Relaxed structures: K3CeP2S8

In K3CeP2S8, every P atom was replaced by As or Sb. Each began in the structure of K3CeP2S8, and the atoms and the lattice relaxed within its symmetry.

K3CeP2S8 (P21/c), spin-polarized, relaxed in PBEsol (VASP):
{"group": "P2_1/c", "cell": {"a": 8.922, "b": 17.004, "c": 9.46, "beta": 90.32}, "sites": [["Ce", "4e", 0.2208, 0.512, 0.4682], ["K", "4e", 0.1147, 0.7046, 0.8653], ["K", "4e", 0.2683, 0.0289, 0.5143], ["K", "4e", 0.387, 0.2116, 0.1292], ["P", "4e", 0.004, 0.1044, 0.2431], ["P", "4e", 0.4733, 0.5984, 0.7209], ["S", "4e", 0.0389, 0.1284, 0.0323], ["S", "4e", 0.0471, 0.5153, 0.7445], ["S", "4e", 0.1265, 0.1755, 0.368], ["S", "4e", 0.2196, 0.6171, 0.2234], ["S", "4e", 0.3103, 0.1297, 0.8263], ["S", "4e", 0.3291, 0.6557, 0.5874], ["S", "4e", 0.4295, 0.6258, 0.9238], ["S", "4e", 0.4604, 0.0209, 0.1792]]}

K3CeP2S8 (P21/c), spin-polarized, relaxed in r2SCAN (our DFT code):
{"group": "P2_1/c", "cell": {"a": 9.209, "b": 17.063, "c": 9.566, "beta": 90.1}, "sites": [["Ce", "4e", 0.2278, 0.0146, 0.0265], ["K", "4e", 0.1261, 0.2072, 0.6195], ["K", "4e", 0.2679, 0.5296, 0.9853], ["K", "4e", 0.3759, 0.7138, 0.3754], ["P", "4e", 0.0063, 0.6018, 0.2547], ["P", "4e", 0.4765, 0.0986, 0.7776], ["S", "4e", 0.0377, 0.6241, 0.4649], ["S", "4e", 0.0527, 0.0158, 0.7428], ["S", "4e", 0.1228, 0.6753, 0.1354], ["S", "4e", 0.211, 0.1159, 0.2772], ["S", "4e", 0.3136, 0.6284, 0.675], ["S", "4e", 0.3385, 0.158, 0.9076], ["S", "4e", 0.4353, 0.1251, 0.5768], ["S", "4e", 0.4598, 0.5204, 0.3189]]}

K3CeSb2S8 (P21/c), spin-polarized, relaxed in r2SCAN (our DFT code):
{"group": "P2_1/c", "cell": {"a": 9.987, "b": 16.981, "c": 10.154, "beta": 92.92}, "sites": [["Ce", "4e", 0.2331, 0.0185, 0.0086], ["K", "4e", 0.1549, 0.2192, 0.6156], ["K", "4e", 0.2955, 0.5373, 0.0187], ["K", "4e", 0.323, 0.7249, 0.3665], ["S", "4e", 0.0271, 0.6103, 0.4679], ["S", "4e", 0.0983, 0.6818, 0.1176], ["S", "4e", 0.1052, 0.0394, 0.7292], ["S", "4e", 0.2329, 0.0824, 0.2788], ["S", "4e", 0.3022, 0.6324, 0.641], ["S", "4e", 0.3247, 0.1678, 0.9138], ["S", "4e", 0.4453, 0.1331, 0.5686], ["S", "4e", 0.4528, 0.5352, 0.3367], ["Sb", "4e", 0.0013, 0.5835, 0.2386], ["Sb", "4e", 0.4784, 0.1, 0.7883]]}

K3CeAs2S8 (P21/c), held on the lattice of K3CeP2S8, spin-polarized, relaxed in PBEsol (VASP):
{"group": "P2_1/c", "cell": {"a": 8.924, "b": 17.007, "c": 9.458, "beta": 90.32}, "sites": [["As", "4e", 0.0105, 0.1042, 0.2551], ["As", "4e", 0.4686, 0.5982, 0.724], ["Ce", "4e", 0.2218, 0.5131, 0.4672], ["K", "4e", 0.1113, 0.7073, 0.8572], ["K", "4e", 0.2716, 0.0328, 0.5122], ["K", "4e", 0.3784, 0.2163, 0.1196], ["S", "4e", 0.0418, 0.1254, 0.0274], ["S", "4e", 0.0541, 0.5238, 0.7453], ["S", "4e", 0.1339, 0.1869, 0.3828], ["S", "4e", 0.2308, 0.6134, 0.2213], ["S", "4e", 0.2984, 0.1278, 0.8224], ["S", "4e", 0.3216, 0.6597, 0.5768], ["S", "4e", 0.4179, 0.6271, 0.9392], ["S", "4e", 0.4555, 0.0288, 0.173]]}

K3CeAs2S8 (P21/c), held on the lattice of K3CeP2S8, spin-polarized, relaxed in r2SCAN (our DFT code):
{"group": "P2_1/c", "cell": {"a": 9.215, "b": 17.054, "c": 9.57, "beta": 90.19}, "sites": [["As", "4e", 0.0114, 0.5993, 0.2456], ["As", "4e", 0.4754, 0.0989, 0.7736], ["Ce", "4e", 0.2313, 0.0171, 0.0246], ["K", "4e", 0.1249, 0.2107, 0.6235], ["K", "4e", 0.272, 0.5331, 0.9849], ["K", "4e", 0.3671, 0.7174, 0.3844], ["S", "4e", 0.0379, 0.6193, 0.4702], ["S", "4e", 0.0683, 0.0239, 0.7313], ["S", "4e", 0.1288, 0.6837, 0.1269], ["S", "4e", 0.2201, 0.112, 0.2805], ["S", "4e", 0.3013, 0.6274, 0.6776], ["S", "4e", 0.3346, 0.1636, 0.9133], ["S", "4e", 0.4294, 0.1272, 0.5618], ["S", "4e", 0.4574, 0.5271, 0.3221]]}
